Relaxed structures: CsSnBiBr6

The Sn and Bi atoms of CsSnBiBr6 were arranged in different patterns on the sites that they share. All patterns used one cell of 18 atoms with 4 of these sites, and the atoms and the lattice relaxed.

CsSnBiBr6 (P312), relaxed in HSE06 (VASP):
{"group": "P312", "cell": {"a": 7.626, "c": 8.058}, "sites": [["Bi", "1d", "1/3", "2/3", 0.5], ["Br", "6l", 0.047, 0.3458, 0.2904], ["Cs", "1e", "2/3", "1/3", 0], ["Sn", "1b", 0, 0, 0.5]]}

CsSnBiBr6 (P-31c), relaxed in r2SCAN (VASP):
{"group": "P-31c", "cell": {"a": 7.586, "c": 16.002}, "sites": [["Bi", "2d", "1/3", "2/3", 0.75], ["Br", "12i", 0.0114, 0.3787, 0.6435], ["Cs", "2b", 0, 0, 0], ["Sn", "2c", "1/3", "2/3", 0.25]]}

CsSnBiBr6 (P-31m), unstable to distortion according to a learned potential, relaxed in PBEsol (Quantum ESPRESSO):
{"group": "P-31m", "cell": {"a": 7.578, "c": 14.457}, "sites": [["Bi", "2d", "1/3", "2/3", 0.5], ["Br", "6k", 0, 0.3778, 0.3864], ["Br", "6k", 0, 0.4348, 0.8672], ["Cs", "2e", 0, 0, 0.1979], ["Sn", "2c", "1/3", "2/3", 0]]}

CsSnBiBr6 (P-31m), unstable to distortion according to a learned potential, relaxed in r2SCAN (VASP):
{"group": "P-31m", "cell": {"a": 7.657, "c": 14.594}, "sites": [["Bi", "2d", "1/3", "2/3", 0.5], ["Br", "6k", 0, 0.3736, 0.3889], ["Br", "6k", 0, 0.4386, 0.8672], ["Cs", "2e", 0, 0, 0.198], ["Sn", "2c", "1/3", "2/3", 0]]}
